Relaxed structures: YGa3O6

In YGa3O6, every Ga atom was replaced by Al, V or In. Each began in the structure of YGa3O6, and the atoms and the lattice relaxed within its symmetry.

YIn3O6 (R3), relaxed in PBE:
{"group": "R3", "cell": {"a": 5.628, "c": 14.926}, "sites": [["In", "3a", 0, 0, 0.1424], ["In", "3a", 0, 0, 0.3553], ["In", "3a", 0, 0, 0.6444], ["O", "9b", 0.0014, 0.7007, 0.7489], ["O", "9b", 0.0128, 0.299, 0.2504], ["Y", "3a", 0, 0, 0.8601]]}

YAl3O6 (R3), held on the lattice of YGa3O6, relaxed in PBE:
{"group": "R3", "cell": {"a": 5.249, "c": 13.928}, "sites": [["Al", "3a", 0, 0, 0.3484], ["Al", "3a", 0, 0, 0.6546], ["Al", "3a", 0, 0, 0.8602], ["O", "9b", 0.0243, 0.6848, 0.9229], ["O", "9b", 0.0847, 0.3562, 0.4136], ["Y", "3a", 0, 0, 0.1272]]}
